Relaxed structures: Zr2PtNiSn2

In Zr2PtNiSn2, every Zr atom was replaced by Ti or Hf. Each began in the structure of Zr2PtNiSn2, and the atoms and the lattice relaxed within its symmetry.

Ti2PtNiSn2 (R3m), held on the lattice of Zr2PtNiSn2, relaxed in PBEsol (VASP):
{"group": "R3m", "cell": {"a": 4.393, "c": 21.513}, "sites": [["Ni", "3a", 0, 0, 0.6241], ["Pt", "3a", 0, 0, 0.1259], ["Sn", "3a", 0, 0, 0.254], ["Sn", "3a", 0, 0, 0.7455], ["Ti", "3a", 0, 0, 0.5022], ["Ti", "3a", 0, 0, 0.9982]]}
